Relaxed structures: HfRhPtIn

Films of HfRhPtIn with (100) faces were cut to different thicknesses. Each has the bulk's composition, and bare surfaces. The in-plane lattice was held at the bulk's, and all atoms relaxed.

HfRhPtIn (I-4m2), relaxed in PBEsol:
{"group": "I-4m2", "cell": {"a": 4.199, "c": 7.594}, "sites": [["Hf", "2a", 0, 0, 0], ["In", "2b", 0, 0, 0.5], ["Pt", "2c", 0, 0.5, 0.25], ["Rh", "2d", 0, 0.5, 0.75]]}

The (100) surface of HfRhPtIn (I-4m2), 4.2 Å film, relaxed in r2SCAN:
8
Lattice="4.234 0 0 0 7.5977 0 0 0 15.0993" pbc="T T F"
In 2.117 7.312 6.127
Pt 0 2.169 6.437
Hf 2.117 3.971 6.721
Rh 0 5.543 6.899
Rh 2.117 1.744 8.201
Hf 0 0.172 8.378
Pt 2.117 5.968 8.663
In 0 3.514 8.972

The (100) surface of HfRhPtIn (I-4m2), 4.2 Å film, relaxed in PBEsol:
8
Lattice="4.1986 0 0 0 7.5939 0 0 0 15.0993" pbc="T T F"
In 2.099 7.357 6.139
Pt 0 2.109 6.464
Hf 2.099 3.959 6.704
Rh 0 5.56 6.877
Rh 2.099 1.763 8.222
Hf 0 0.162 8.395
Pt 2.099 5.906 8.635
In 0 3.56 8.961

The (100) surface of HfRhPtIn (I-4m2), 6.3 Å film, relaxed in r2SCAN:
12
Lattice="4.234 0 0 0 7.5977 0 0 0 17.1986" pbc="T T F"
In 2.117 0.004 6.166
Hf 2.117 3.7 6.465
Pt 0 1.934 6.58
Rh 0 5.754 6.661
Rh 2.117 1.981 8.599
In 0 3.814 8.599
Pt 2.117 5.629 8.599
Hf 0 7.581 8.599
Rh 0 5.754 10.538
Pt 0 1.934 10.618
Hf 2.117 3.7 10.734
In 2.117 0.004 11.032

The (100) surface of HfRhPtIn (I-4m2), 6.3 Å film, relaxed in PBEsol:
12
Lattice="4.1986 0 0 0 7.5939 0 0 0 17.1986" pbc="T T F"
In 2.099 7.591 6.196
Hf 2.099 3.738 6.47
Pt 0 1.918 6.601
Rh 0 5.716 6.678
Rh 2.099 2.001 8.599
In 0 3.8 8.599
Pt 2.099 5.638 8.599
Hf 0 7.59 8.599
Rh 0 5.716 10.52
Pt 0 1.918 10.598
Hf 2.099 3.738 10.728
In 2.099 7.591 11.003

The (100) surface of HfRhPtIn (I-4m2), 8.4 Å film, relaxed in r2SCAN:
16
Lattice="4.234 0 0 0 7.5977 0 0 0 19.2979" pbc="T T F"
In 2.117 0.065 6.133
Hf 2.117 3.683 6.492
Pt 0 1.967 6.577
Rh 0 5.718 6.634
Hf 0 7.581 8.471
Rh 2.117 1.943 8.624
In 0 3.791 8.647
Pt 2.117 5.644 8.56
Pt 0 1.845 10.738
Rh 0 5.742 10.674
In 2.117 7.59 10.651
Hf 2.117 3.782 10.827
Rh 2.117 1.919 12.664
Pt 2.117 5.766 12.721
Hf 0 7.482 12.806
In 0 3.864 13.165

The (100) surface of HfRhPtIn (I-4m2), 8.4 Å film, relaxed in PBEsol:
16
Lattice="4.1986 0 0 0 7.5939 0 0 0 19.2979" pbc="T T F"
In 2.099 0.045 6.166
Hf 2.099 3.71 6.511
Pt 0 1.961 6.606
Rh 0 5.69 6.662
Hf 0 7.585 8.481
Rh 2.099 1.948 8.631
Pt 2.099 5.647 8.574
In 0 3.79 8.662
In 2.099 7.587 10.636
Pt 0 1.85 10.724
Rh 0 5.745 10.667
Hf 2.099 3.788 10.817
Rh 2.099 1.893 12.636
Pt 2.099 5.758 12.692
Hf 0 7.507 12.787
In 0 3.842 13.132
